Relaxed structures: WNbCSi

Biaxial strain was applied to WNbCSi in the (0001) plane. Positive strain is tensile. The atoms and the rest of the lattice relaxed, so that the only stress is the imposed one.

WNbCSi (R3m), unstable to distortion according to a learned potential, relaxed in PBE (CP2K):
{"group": "R3m", "cell": {"a": 3.122, "c": 19.463}, "sites": [["C", "3a", 0, 0, 0.2537], ["Nb", "3a", 0, 0, 0.5238], ["Si", "3a", 0, 0, 0.7461], ["W", "3a", 0, 0, 0.9765]]}

WNbCSi (R3m), +1.2% biaxial strain in the (0001) plane, relaxed in r2SCAN (VASP):
{"group": "R3m", "cell": {"a": 3.167, "c": 18.983}, "sites": [["C", "3a", 0, 0, 0.7465], ["Nb", "3a", 0, 0, 0.4762], ["Si", "3a", 0, 0, 0.2544], ["W", "3a", 0, 0, 0.0229]]}

WNbCSi (R3m), +1.2% biaxial strain in the (0001) plane, relaxed in PBEsol (VASP):
{"group": "R3m", "cell": {"a": 3.123, "c": 19.2}, "sites": [["C", "3a", 0, 0, 0.2532], ["Nb", "3a", 0, 0, 0.5238], ["Si", "3a", 0, 0, 0.7463], ["W", "3a", 0, 0, 0.9767]]}

WNbCSi (R3m), +1.2% biaxial strain in the (0001) plane, relaxed in PBE (CP2K):
{"group": "R3m", "cell": {"a": 3.159, "c": 19.164}, "sites": [["C", "3a", 0, 0, 0.2537], ["Nb", "3a", 0, 0, 0.5238], ["Si", "3a", 0, 0, 0.7459], ["W", "3a", 0, 0, 0.9765]]}

WNbCSi (R3m), +2.4% biaxial strain in the (0001) plane, relaxed in r2SCAN (VASP):
{"group": "R3m", "cell": {"a": 3.205, "c": 18.707}, "sites": [["C", "3a", 0, 0, 0.2534], ["Nb", "3a", 0, 0, 0.5237], ["Si", "3a", 0, 0, 0.7456], ["W", "3a", 0, 0, 0.9773]]}

WNbCSi (R3m), +2.4% biaxial strain in the (0001) plane, relaxed in PBEsol (VASP):
{"group": "R3m", "cell": {"a": 3.16, "c": 18.902}, "sites": [["C", "3a", 0, 0, 0.7468], ["Nb", "3a", 0, 0, 0.4762], ["Si", "3a", 0, 0, 0.2538], ["W", "3a", 0, 0, 0.0232]]}

WNbCSi (R3m), +2.4% biaxial strain in the (0001) plane, relaxed in PBE (CP2K):
{"group": "R3m", "cell": {"a": 3.197, "c": 18.88}, "sites": [["C", "3a", 0, 0, 0.2537], ["Nb", "3a", 0, 0, 0.5238], ["Si", "3a", 0, 0, 0.7459], ["W", "3a", 0, 0, 0.9766]]}

WNbCSi (R3m), +3.6% biaxial strain in the (0001) plane, relaxed in r2SCAN (VASP):
{"group": "R3m", "cell": {"a": 3.242, "c": 18.442}, "sites": [["C", "3a", 0, 0, 0.2534], ["Nb", "3a", 0, 0, 0.5236], ["Si", "3a", 0, 0, 0.7456], ["W", "3a", 0, 0, 0.9774]]}

WNbCSi (R3m), +3.6% biaxial strain in the (0001) plane, relaxed in PBEsol (VASP):
{"group": "R3m", "cell": {"a": 3.197, "c": 18.626}, "sites": [["C", "3a", 0, 0, 0.7468], ["Nb", "3a", 0, 0, 0.4762], ["Si", "3a", 0, 0, 0.2539], ["W", "3a", 0, 0, 0.0231]]}

WNbCSi (R3m), +3.6% biaxial strain in the (0001) plane, relaxed in PBE (CP2K):
{"group": "R3m", "cell": {"a": 3.234, "c": 18.612}, "sites": [["C", "3a", 0, 0, 0.2537], ["Nb", "3a", 0, 0, 0.5237], ["Si", "3a", 0, 0, 0.7458], ["W", "3a", 0, 0, 0.9767]]}

WNbCSi (R3m), +3.6% biaxial strain in the (0001) plane, other dimensions held, relaxed in r2SCAN (VASP):
{"group": "R3m", "cell": {"a": 3.242, "c": 19.303}, "sites": [["C", "3a", 0, 0, 0.254], ["Nb", "3a", 0, 0, 0.5255], ["Si", "3a", 0, 0, 0.7448], ["W", "3a", 0, 0, 0.9756]]}

WNbCSi (R3m), +3.6% biaxial strain in the (0001) plane, other dimensions held, relaxed in PBEsol (VASP):
{"group": "R3m", "cell": {"a": 3.197, "c": 19.501}, "sites": [["C", "3a", 0, 0, 0.7463], ["Nb", "3a", 0, 0, 0.4745], ["Si", "3a", 0, 0, 0.2544], ["W", "3a", 0, 0, 0.0247]]}

WNbCSi (R3m), +3.6% biaxial strain in the (0001) plane, other dimensions held, relaxed in PBE (CP2K):
{"group": "R3m", "cell": {"a": 3.234, "c": 19.461}, "sites": [["C", "3a", 0, 0, 0.2542], ["Nb", "3a", 0, 0, 0.5255], ["Si", "3a", 0, 0, 0.7452], ["W", "3a", 0, 0, 0.9752]]}
